Relaxed structures: HfO2

Films of HfO2 were cut with (100) or (101) faces. Each has the bulk's composition, and bare surfaces. The in-plane lattice was held at the bulk's, and all atoms relaxed.

The (101) surface of HfO2 (P42/nmc), 8.8 Å film, relaxed in PBEsol (Quantum ESPRESSO):
18
Lattice="6.2587 0 0 0 3.5648 0 0 0 20.59" pbc="T T F"
O 6.22 0 6.573
O 3.363 1.782 6.726
Hf 4.304 0 7.378
Hf 1.082 1.782 7.473
O 2.025 0 8.048
O 5.45 1.782 8.266
O 4.135 0 9.464
O 1.286 1.782 9.648
Hf 2.217 0 10.248
Hf 5.284 1.782 10.342
O 6.215 0 10.942
O 3.366 1.782 11.126
O 2.051 0 12.324
O 5.476 1.782 12.542
Hf 0.161 0 13.117
Hf 3.197 1.782 13.212
O 4.138 0 13.864
O 1.281 1.782 14.017
